Relaxed structures: Zn3Ta2O8

In Zn3Ta2O8, one Zn atom in 6 (site 2 of 2) was replaced by Cu, Ga or Hg. All runs used one cell of 26 atoms, in which the atoms and the lattice relaxed.

Zn3Ta2O8 (C2/c), relaxed in PBE0:
{"group": "C2/c", "cell": {"a": 8.864, "b": 8.43, "c": 9.541, "beta": 115.73}, "sites": [["O", "8f", 0.0386, 0.1007, 0.1033], ["O", "8f", 0.052, 0.362, 0.5886], ["O", "8f", 0.1491, 0.1329, 0.8531], ["O", "8f", 0.1985, 0.3759, 0.3554], ["Ta", "8f", 0.0799, 0.1418, 0.6264], ["Zn", "4e", 0, 0.2383, 0.25], ["Zn", "8f", 0.1589, 0.4792, 0.997]]}

Cu substituting for Zn (site 2 of 2) in Zn3Ta2O8 (C2/c), 1 in 6, spin-polarized, relaxed in r2SCAN:
26
Lattice="4.4354 -4.2418 -0.0157 4.4581 4.2656 -0.0416 -4.2426 -0.0377 8.4189" pbc="T T T"
Zn 3.005 0.162 0.082
O 4.552 1.191 0.626
O 4.388 -3.425 0.913
Ta 4.614 3.04 1.027
O 6.947 -1.134 1.12
O 2.055 -1.065 1.243
Zn 3.375 -2.245 2.078
O 4.675 -1.031 2.931
O -0.192 -1.193 3.007
Ta 2.133 3.037 3.066
O 2.398 -3.419 3.287
O 2.202 1.172 3.421
Zn 3.734 0.193 4.126
Zn 0.909 -0.194 4.222
O 2.436 -1.18 4.933
O 2.247 3.406 5.05
Ta 2.506 -3.051 5.252
O -0.034 1.024 5.427
O 4.829 1.171 5.37
Zn 1.288 2.23 6.259
O -2.277 1.102 7.21
O 2.61 1.099 7.194
Ta 0.053 -3.084 7.362
O 0.302 3.395 7.467
O 0.118 -1.231 7.8
Cu 1.587 -0.152 8.229

Cu substituting for Zn (site 2 of 2) in Zn3Ta2O8 (C2/c), 1 in 6, spin-polarized, relaxed in PBEsol:
26
Lattice="4.4351 -4.237 -0.005 4.4458 4.2482 -0.0344 -4.2197 -0.0351 8.425" pbc="T T T"
Zn 2.996 0.143 0.06
O 4.53 1.18 0.629
O 4.388 -3.418 0.922
Ta 4.602 3.039 1.033
O 6.947 -1.144 1.135
O 2.059 -1.069 1.244
Zn 3.375 -2.241 2.089
O 4.678 -1.042 2.947
O -0.183 -1.182 3.01
Ta 2.138 3.023 3.078
O 2.41 -3.42 3.297
O 2.218 1.156 3.429
Zn 3.739 0.173 4.147
Zn 0.917 -0.192 4.227
O 2.433 -1.182 4.942
O 2.241 3.388 5.059
Ta 2.513 -3.053 5.264
O -0.025 1.024 5.428
O 4.83 1.153 5.387
Zn 1.296 2.209 6.278
O -2.261 1.095 7.21
O 2.615 1.095 7.22
Ta 0.071 -3.078 7.374
O 0.316 3.384 7.48
O 0.149 -1.223 7.808
Cu 1.602 -0.134 8.314

Cu substituting for Zn (site 2 of 2) in Zn3Ta2O8 (C2/c), 1 in 6, spin-polarized, relaxed in r2SCAN+D3(BJ)-ATM:
26
Lattice="4.4285 -4.236 -0.0211 4.4531 4.2617 -0.047 -4.2475 -0.0387 8.3836" pbc="T T T"
Zn 3.003 0.167 0.09
O 4.556 1.186 0.622
O 4.387 -3.42 0.909
Ta 4.608 3.035 1.018
O 6.936 -1.136 1.096
O 2.051 -1.06 1.24
Zn 3.368 -2.244 2.064
O 4.662 -1.025 2.907
O -0.199 -1.199 3
Ta 2.124 3.033 3.045
O 2.384 -3.414 3.263
O 2.185 1.167 3.396
Zn 3.722 0.199 4.094
Zn 0.903 -0.199 4.207
O 2.435 -1.174 4.913
O 2.244 3.402 5.026
Ta 2.497 -3.045 5.225
O 4.819 1.178 5.331
O -0.038 1.018 5.407
Zn 1.279 2.23 6.226
O -2.284 1.105 7.186
O 2.597 1.097 7.154
Ta 0.043 -3.079 7.326
O 0.287 3.39 7.426
O 0.101 -1.227 7.759
Cu 1.574 -0.155 8.172

Cu substituting for Zn (site 2 of 2) in Zn3Ta2O8 (C2/c), 1 in 6, spin-polarized, relaxed in PBE0:
26
Lattice="4.4365 -4.2437 0.0042 4.4546 4.2627 -0.0225 -4.2042 -0.036 8.4863" pbc="T T T"
Zn 2.999 0.16 0.065
O 4.541 1.201 0.636
O 4.374 -3.426 0.922
Ta 4.612 3.048 1.047
O 6.954 -1.138 1.188
O 2.052 -1.067 1.252
Zn 3.385 -2.234 2.117
O -0.174 -1.176 3.012
O 4.706 -1.041 2.99
Ta 2.16 3.037 3.121
O 2.426 -3.423 3.346
O 2.237 1.178 3.481
Zn 3.76 0.181 4.2
Zn 0.925 -0.192 4.256
O 2.442 -1.195 4.979
O 2.258 3.403 5.099
Ta 2.521 -3.058 5.31
O -0.023 1.028 5.472
O 4.85 1.154 5.467
Zn 1.312 2.218 6.333
O -2.25 1.096 7.249
O 2.644 1.093 7.286
Ta 0.084 -3.082 7.44
O 0.344 3.399 7.56
O 0.168 -1.238 7.878
Cu 1.622 -0.147 8.379

Cu substituting for Zn (site 2 of 2) in Zn3Ta2O8 (C2/c), 1 in 6, spin-polarized, relaxed in HSE06:
26
Lattice="4.4371 -4.2443 0.0057 4.455 4.263 -0.021 -4.2018 -0.0359 8.4914" pbc="T T T"
Zn 2.999 0.159 0.064
O 4.541 1.202 0.636
O 4.374 -3.427 0.923
Ta 4.611 3.05 1.049
O 6.956 -1.138 1.193
O 2.052 -1.067 1.254
Zn 3.386 -2.233 2.119
O -0.172 -1.176 3.013
O 4.709 -1.041 2.994
Ta 2.162 3.038 3.125
O 2.428 -3.424 3.35
O 2.24 1.18 3.486
Zn 3.762 0.181 4.206
Zn 0.926 -0.192 4.259
O 2.443 -1.196 4.982
O 2.259 3.403 5.103
Ta 2.523 -3.06 5.315
O -0.022 1.028 5.477
O 4.853 1.153 5.474
Zn 1.314 2.217 6.339
O -2.248 1.096 7.253
O 2.648 1.092 7.292
Ta 0.087 -3.083 7.446
O 0.348 3.4 7.567
O 0.171 -1.24 7.886
Cu 1.625 -0.146 8.387

Ga substituting for Zn (site 2 of 2) in Zn3Ta2O8 (C2/c), 1 in 6, relaxed in r2SCAN:
26
Lattice="4.4369 -4.2298 -0.0001 4.4126 4.2041 -0.0092 -4.1759 0.0025 8.5677" pbc="T T T"
Ga 5.813 -0.099 -0.006
Zn 2.986 0.13 0.038
O 4.534 1.108 0.747
O 4.375 -3.367 0.894
Ta 4.569 3.034 1.08
O 2.064 -1.086 1.218
O 6.867 -1.083 1.188
Zn 3.372 -2.234 2.139
O -0.155 -1.08 3.031
O 4.693 -1.078 3.025
Ta 2.157 2.982 3.199
O 2.406 -3.374 3.396
O 2.25 1.119 3.478
Zn 3.762 0.135 4.225
Zn 0.925 -0.167 4.332
O 2.436 -1.159 5.069
O 2.271 3.328 5.17
Ta 2.527 -3.026 5.344
O -0.016 1.048 5.532
O 4.821 1.084 5.518
Zn 1.29 2.217 6.423
O -2.24 1.085 7.323
O 2.585 1.029 7.38
Ta 0.143 -3.05 7.482
O 0.247 3.337 7.645
O 0.25 -1.136 7.819

Ga substituting for Zn (site 2 of 2) in Zn3Ta2O8 (C2/c), 1 in 6, relaxed in PBEsol:
26
Lattice="4.4361 -4.2344 0.0071 4.404 4.2007 -0.0093 -4.1646 -0.0011 8.5638" pbc="T T T"
Ga 5.814 -0.09 0.01
Zn 2.985 0.111 0.025
O 4.508 1.112 0.754
O 4.358 -3.375 0.898
Ta 4.558 3.035 1.081
O 2.061 -1.088 1.223
O 6.869 -1.103 1.203
Zn 3.364 -2.239 2.143
O -0.151 -1.071 3.033
O 4.693 -1.094 3.028
Ta 2.16 2.979 3.2
O 2.41 -3.388 3.4
O 2.266 1.115 3.486
Zn 3.762 0.111 4.234
Zn 0.931 -0.158 4.331
O 2.425 -1.17 5.067
O 2.271 3.327 5.17
Ta 2.528 -3.039 5.348
O -0.012 1.05 5.532
O 4.822 1.062 5.521
Zn 1.293 2.217 6.423
O -2.232 1.078 7.32
O 2.593 1.033 7.364
Ta 0.154 -3.059 7.484
O 0.252 3.336 7.644
O 0.263 -1.146 7.816

Ga substituting for Zn (site 2 of 2) in Zn3Ta2O8 (C2/c), 1 in 6, relaxed in r2SCAN+D3(BJ)-ATM:
26
Lattice="4.43 -4.2207 -0.0038 4.4071 4.1966 -0.0127 -4.1771 0.0019 8.5352" pbc="T T T"
Zn 2.98 0.134 0.043
O 4.532 1.101 0.747
O 4.374 -3.358 0.891
Ta 4.562 3.026 1.074
O 2.061 -1.086 1.213
O 6.855 -1.081 1.17
Zn 3.368 -2.229 2.128
O -0.157 -1.082 3.026
O 4.684 -1.073 3.005
Ta 2.154 2.973 3.182
O 2.395 -3.365 3.376
O 2.238 1.11 3.452
Zn 3.755 0.139 4.196
Zn 0.923 -0.172 4.323
O 2.438 -1.15 5.056
O 2.272 3.32 5.151
Ta 2.521 -3.018 5.322
O -0.017 1.043 5.513
O 4.812 1.09 5.484
Zn 1.283 2.217 6.395
O 2.572 1.028 7.345
O -2.245 1.089 7.301
Ta 0.133 -3.043 7.449
O 0.231 3.328 7.608
O 0.234 -1.129 7.777
Ga 1.624 -0.1 8.516

Ga substituting for Zn (site 2 of 2) in Zn3Ta2O8 (C2/c), 1 in 6, relaxed in HSE06:
26
Lattice="4.4483 -4.2482 0.0211 4.3987 4.196 0.0021 -4.1431 0.0051 8.6294" pbc="T T T"
Ga 5.815 -0.082 0.042
Zn 2.974 0.106 0.028
O 4.501 1.11 0.75
O 4.342 -3.389 0.9
Ta 4.538 3.029 1.107
O 2.054 -1.099 1.227
O 6.863 -1.092 1.239
Zn 3.366 -2.236 2.171
O -0.134 -1.047 3.048
O 4.722 -1.114 3.081
Ta 2.177 2.972 3.222
O 2.436 -3.404 3.457
O 2.29 1.122 3.549
Zn 3.795 0.106 4.292
Zn 0.954 -0.169 4.375
O 2.451 -1.2 5.107
O 2.269 3.324 5.205
Ta 2.555 -3.062 5.396
O -0.008 1.044 5.583
O 4.843 1.059 5.611
Zn 1.306 2.211 6.48
O 2.623 1.019 7.433
O -2.221 1.069 7.357
Ta 0.182 -3.072 7.565
O 0.281 3.346 7.72
O 0.318 -1.167 7.909

Hg substituting for Zn (site 2 of 2) in Zn3Ta2O8 (C2/c), 1 in 6, relaxed in r2SCAN:
26
Lattice="4.4912 -4.2344 0.0265 4.5028 4.2467 0.0077 -4.2012 -0.0249 8.555" pbc="T T T"
Zn 3.025 0.265 0.08
O 4.553 1.224 0.798
O 4.33 -3.379 0.89
Ta 4.731 3.049 1.146
O 2.123 -1.014 1.293
O 2.631 2.981 1.365
Zn 3.452 -2.201 2.174
O -0.109 -1.102 3.087
O 4.825 -1.078 3.104
Ta 2.234 3.028 3.268
O 2.5 -3.384 3.424
O 2.332 1.168 3.611
Zn 3.853 0.164 4.277
Zn 0.982 -0.162 4.356
O 2.501 -1.165 5.074
O 2.351 3.407 5.223
Ta 2.596 -3.029 5.394
O 0.001 1.056 5.546
O 4.992 1.094 5.525
Zn 1.309 2.258 6.408
O 2.711 1.068 7.065
O -2.286 1.191 7.336
Ta 0.055 -3.079 7.446
O -0.091 -1.209 7.725
O 0.376 3.373 7.685
Hg 1.837 -0.454 8.334

Hg substituting for Zn (site 2 of 2) in Zn3Ta2O8 (C2/c), 1 in 6, relaxed in PBEsol:
26
Lattice="4.4859 -4.2307 0.0332 4.4877 4.2326 0.0118 -4.1814 -0.0227 8.5618" pbc="T T T"
Zn 3.012 0.253 0.071
O 4.526 1.215 0.801
O 4.326 -3.379 0.898
Ta 4.718 3.042 1.148
O 2.127 -1.021 1.297
O 2.622 2.983 1.368
Zn 3.451 -2.202 2.181
O -0.105 -1.092 3.087
O 4.818 -1.089 3.116
Ta 2.236 3.023 3.278
O 2.506 -3.381 3.435
O 2.345 1.16 3.616
Zn 3.85 0.145 4.294
Zn 0.984 -0.152 4.352
O 2.488 -1.163 5.082
O 2.347 3.396 5.233
Ta 2.595 -3.027 5.406
O 0.008 1.058 5.547
O 4.984 1.073 5.541
Zn 1.313 2.245 6.416
O 2.707 1.059 7.085
O -2.273 1.188 7.342
Ta 0.071 -3.082 7.461
O -0.071 -1.205 7.731
O 0.394 3.362 7.697
Hg 1.837 -0.45 8.369

Hg substituting for Zn (site 2 of 2) in Zn3Ta2O8 (C2/c), 1 in 6, relaxed in r2SCAN+D3(BJ)-ATM:
26
Lattice="4.4813 -4.2269 0.0199 4.4993 4.246 0.0006 -4.2079 -0.0287 8.518" pbc="T T T"
Zn 3.025 0.273 0.092
O 4.564 1.219 0.795
O 4.322 -3.376 0.888
Ta 4.727 3.045 1.136
O 2.118 -1.005 1.292
O 2.626 2.968 1.341
Zn 3.441 -2.196 2.16
O -0.119 -1.109 3.08
O 4.806 -1.068 3.078
Ta 2.224 3.025 3.241
O 2.482 -3.379 3.396
O 2.311 1.165 3.584
Zn 3.837 0.174 4.246
Zn 0.974 -0.166 4.339
O 2.497 -1.161 5.05
O 2.346 3.405 5.195
Ta 2.582 -3.026 5.363
O -0.005 1.049 5.525
O 4.98 1.106 5.483
Zn 1.297 2.262 6.368
O 2.7 1.073 7.01
O -2.294 1.188 7.312
Ta 0.045 -3.073 7.412
O 0.359 3.368 7.643
O -0.112 -1.207 7.694
Hg 1.83 -0.451 8.257

Hg substituting for Zn (site 2 of 2) in Zn3Ta2O8 (C2/c), 1 in 6, relaxed in PBE0:
26
Lattice="4.4892 -4.2435 0.0384 4.4967 4.2514 0.0166 -4.1779 -0.0259 8.6142" pbc="T T T"
Zn 3.012 0.245 0.067
O 4.523 1.241 0.794
O 4.328 -3.392 0.898
Ta 4.713 3.057 1.154
O 2.11 -1.029 1.299
O 2.623 3.013 1.395
Zn 3.453 -2.208 2.198
O -0.104 -1.094 3.091
O 4.839 -1.088 3.145
Ta 2.248 3.035 3.304
O 2.514 -3.396 3.472
O 2.352 1.181 3.653
Zn 3.861 0.153 4.33
Zn 0.986 -0.156 4.376
O 2.494 -1.183 5.104
O 2.352 3.413 5.256
Ta 2.6 -3.038 5.437
O 0.003 1.063 5.582
O 4.997 1.078 5.599
Zn 1.332 2.249 6.462
O 2.735 1.062 7.158
O -2.266 1.183 7.369
Ta 0.087 -3.095 7.514
O -0.039 -1.23 7.805
O 0.41 3.38 7.755
Hg 1.85 -0.436 8.441

Hg substituting for Zn (site 2 of 2) in Zn3Ta2O8 (C2/c), 1 in 6, relaxed in HSE06:
26
Lattice="4.4899 -4.2451 0.0391 4.4966 4.2523 0.0177 -4.1764 -0.0252 8.6191" pbc="T T T"
Zn 3.012 0.244 0.067
O 4.521 1.243 0.794
O 4.329 -3.394 0.899
Ta 4.712 3.059 1.156
O 2.109 -1.03 1.3
O 2.622 3.016 1.397
Zn 3.454 -2.208 2.199
O -0.103 -1.094 3.091
O 4.841 -1.088 3.148
Ta 2.249 3.037 3.308
O 2.516 -3.397 3.475
O 2.353 1.182 3.657
Zn 3.863 0.152 4.334
Zn 0.986 -0.155 4.379
O 2.495 -1.185 5.106
O 2.352 3.415 5.259
Ta 2.6 -3.04 5.441
O 0.003 1.064 5.586
O 4.998 1.078 5.605
Zn 1.333 2.248 6.467
O 2.738 1.062 7.165
O -2.264 1.183 7.372
Ta 0.091 -3.097 7.519
O -0.035 -1.231 7.812
O 0.413 3.382 7.761
Hg 1.852 -0.434 8.45
